Relaxed structures: NiCu3In2

In NiCu3In2, every Cu atom was replaced by Pd, Ag or Au. Each began in the structure of NiCu3In2, and the atoms and the lattice relaxed within its symmetry.

NiCu3In2 (P-3m1), relaxed in AM05 (VASP):
{"group": "P-3m1", "cell": {"a": 4.265, "c": 5.386}, "sites": [["Cu", "1a", 0, 0, 0], ["Cu", "2d", "1/3", "2/3", 0.8331], ["In", "2d", "1/3", "2/3", 0.3172], ["Ni", "1b", 0, 0, 0.5]]}

NiCu3In2 (P-3m1), relaxed in SCAN+rVV10 (VASP):
{"group": "P-3m1", "cell": {"a": 4.255, "c": 5.379}, "sites": [["Cu", "1a", 0, 0, 0], ["Cu", "2d", "1/3", "2/3", 0.8321], ["In", "2d", "1/3", "2/3", 0.317], ["Ni", "1b", 0, 0, 0.5]]}

NiCu3In2 (P-3m1), relaxed in HISS (our DFT code):
{"group": "P-3m1", "cell": {"a": 4.302, "c": 5.424}, "sites": [["Cu", "1a", 0, 0, 0], ["Cu", "2d", "1/3", "2/3", 0.8401], ["In", "2d", "1/3", "2/3", 0.3266], ["Ni", "1b", 0, 0, 0.5]]}

NiCu3In2 (P-3m1), relaxed in LDA (SIESTA):
{"group": "P-3m1", "cell": {"a": 4.214, "c": 5.311}, "sites": [["Cu", "1a", 0, 0, 0], ["Cu", "2d", "1/3", "2/3", 0.8345], ["In", "2d", "1/3", "2/3", 0.3175], ["Ni", "1b", 0, 0, 0.5]]}

NiPd3In2 (P-3m1), unstable to distortion according to a learned potential, relaxed in PBEsol (our DFT code):
{"group": "P-3m1", "cell": {"a": 4.449, "c": 5.452}, "sites": [["In", "2d", "1/3", "2/3", 0.3053], ["Ni", "1b", 0, 0, 0.5], ["Pd", "1a", 0, 0, 0], ["Pd", "2d", "1/3", "2/3", 0.8027]]}

NiPd3In2 (P-3m1), unstable to distortion according to a learned potential, relaxed in AM05 (VASP):
{"group": "P-3m1", "cell": {"a": 4.444, "c": 5.45}, "sites": [["In", "2d", "1/3", "2/3", 0.3067], ["Ni", "1b", 0, 0, 0.5], ["Pd", "1a", 0, 0, 0], ["Pd", "2d", "1/3", "2/3", 0.8045]]}

NiPd3In2 (P-3m1), unstable to distortion according to a learned potential, relaxed in HISS (our DFT code):
{"group": "P-3m1", "cell": {"a": 4.461, "c": 5.494}, "sites": [["In", "2d", "1/3", "2/3", 0.3048], ["Ni", "1b", 0, 0, 0.5], ["Pd", "1a", 0, 0, 0], ["Pd", "2d", "1/3", "2/3", 0.8005]]}

NiPd3In2 (P-3m1), unstable to distortion according to a learned potential, relaxed in HSE06 (our DFT code):
{"group": "P-3m1", "cell": {"a": 4.477, "c": 5.505}, "sites": [["In", "2d", "1/3", "2/3", 0.3032], ["Ni", "1b", 0, 0, 0.5], ["Pd", "1a", 0, 0, 0], ["Pd", "2d", "1/3", "2/3", 0.7994]]}

NiAg3In2 (P-3m1), relaxed in PBEsol (our DFT code):
{"group": "P-3m1", "cell": {"a": 4.527, "c": 5.728}, "sites": [["Ag", "1a", 0, 0, 0], ["Ag", "2d", "1/3", "2/3", 0.8347], ["In", "2d", "1/3", "2/3", 0.3385], ["Ni", "1b", 0, 0, 0.5]]}

NiAg3In2 (P-3m1), relaxed in AM05 (VASP):
{"group": "P-3m1", "cell": {"a": 4.526, "c": 5.721}, "sites": [["Ag", "1a", 0, 0, 0], ["Ag", "2d", "1/3", "2/3", 0.8352], ["In", "2d", "1/3", "2/3", 0.3388], ["Ni", "1b", 0, 0, 0.5]]}

NiAg3In2 (P-3m1), relaxed in HISS (our DFT code):
{"group": "P-3m1", "cell": {"a": 4.567, "c": 5.787}, "sites": [["Ag", "1a", 0, 0, 0], ["Ag", "2d", "1/3", "2/3", 0.8419], ["In", "2d", "1/3", "2/3", 0.3478], ["Ni", "1b", 0, 0, 0.5]]}

NiAg3In2 (P-3m1), relaxed in HSE06 (our DFT code):
{"group": "P-3m1", "cell": {"a": 4.578, "c": 5.814}, "sites": [["Ag", "1a", 0, 0, 0], ["Ag", "2d", "1/3", "2/3", 0.8403], ["In", "2d", "1/3", "2/3", 0.3454], ["Ni", "1b", 0, 0, 0.5]]}

NiAu3In2 (P-3m1), unstable to distortion according to a learned potential, relaxed in PBEsol (our DFT code):
{"group": "P-3m1", "cell": {"a": 4.567, "c": 5.725}, "sites": [["Au", "1a", 0, 0, 0], ["Au", "2d", "1/3", "2/3", 0.7968], ["In", "2d", "1/3", "2/3", 0.3117], ["Ni", "1b", 0, 0, 0.5]]}

NiAu3In2 (P-3m1), unstable to distortion according to a learned potential, relaxed in AM05 (VASP):
{"group": "P-3m1", "cell": {"a": 4.561, "c": 5.714}, "sites": [["Au", "1a", 0, 0, 0], ["Au", "2d", "1/3", "2/3", 0.7985], ["In", "2d", "1/3", "2/3", 0.3127], ["Ni", "1b", 0, 0, 0.5]]}

NiAu3In2 (P-3m1), unstable to distortion according to a learned potential, relaxed in SCAN+rVV10 (VASP):
{"group": "P-3m1", "cell": {"a": 4.568, "c": 5.684}, "sites": [["Au", "1a", 0, 0, 0], ["Au", "2d", "1/3", "2/3", 0.7789], ["In", "2d", "1/3", "2/3", 0.2959], ["Ni", "1b", 0, 0, 0.5]]}

NiAu3In2 (P-3m1), unstable to distortion according to a learned potential, relaxed in HISS (our DFT code):
{"group": "P-3m1", "cell": {"a": 4.571, "c": 5.774}, "sites": [["Au", "1a", 0, 0, 0], ["Au", "2d", "1/3", "2/3", 0.8036], ["In", "2d", "1/3", "2/3", 0.3199], ["Ni", "1b", 0, 0, 0.5]]}

NiAu3In2 (P-3m1), unstable to distortion according to a learned potential, relaxed in HSE06 (our DFT code):
{"group": "P-3m1", "cell": {"a": 4.593, "c": 5.785}, "sites": [["Au", "1a", 0, 0, 0], ["Au", "2d", "1/3", "2/3", 0.8011], ["In", "2d", "1/3", "2/3", 0.317], ["Ni", "1b", 0, 0, 0.5]]}

NiAu3In2 (P-3m1), unstable to distortion according to a learned potential, relaxed in LDA (SIESTA):
{"group": "P-3m1", "cell": {"a": 4.535, "c": 5.624}, "sites": [["Au", "1a", 0, 0, 0], ["Au", "2d", "1/3", "2/3", 0.8034], ["In", "2d", "1/3", "2/3", 0.3137], ["Ni", "1b", 0, 0, 0.5]]}

NiPd3In2 (P-3m1), held on the lattice of NiCu3In2, relaxed in r2SCAN (our DFT code):
{"group": "P-3m1", "cell": {"a": 4.282, "c": 5.418}, "sites": [["In", "2d", "1/3", "2/3", 0.3165], ["Ni", "1b", 0, 0, 0.5], ["Pd", "1a", 0, 0, 0], ["Pd", "2d", "1/3", "2/3", 0.8113]]}

NiPd3In2 (P-3m1), held on the lattice of NiCu3In2, relaxed in PBEsol (our DFT code):
{"group": "P-3m1", "cell": {"a": 4.263, "c": 5.39}, "sites": [["In", "2d", "1/3", "2/3", 0.3173], ["Ni", "1b", 0, 0, 0.5], ["Pd", "1a", 0, 0, 0], ["Pd", "2d", "1/3", "2/3", 0.8132]]}

NiPd3In2 (P-3m1), held on the lattice of NiCu3In2, relaxed in AM05 (VASP):
{"group": "P-3m1", "cell": {"a": 4.265, "c": 5.387}, "sites": [["In", "2d", "1/3", "2/3", 0.3178], ["Ni", "1b", 0, 0, 0.5], ["Pd", "1a", 0, 0, 0], ["Pd", "2d", "1/3", "2/3", 0.8142]]}

NiPd3In2 (P-3m1), held on the lattice of NiCu3In2, relaxed in HISS (our DFT code):
{"group": "P-3m1", "cell": {"a": 4.301, "c": 5.426}, "sites": [["In", "2d", "1/3", "2/3", 0.3149], ["Ni", "1b", 0, 0, 0.5], ["Pd", "1a", 0, 0, 0], ["Pd", "2d", "1/3", "2/3", 0.8096]]}

NiPd3In2 (P-3m1), held on the lattice of NiCu3In2, relaxed in HSE06 (our DFT code):
{"group": "P-3m1", "cell": {"a": 4.317, "c": 5.452}, "sites": [["In", "2d", "1/3", "2/3", 0.3141], ["Ni", "1b", 0, 0, 0.5], ["Pd", "1a", 0, 0, 0], ["Pd", "2d", "1/3", "2/3", 0.8093]]}
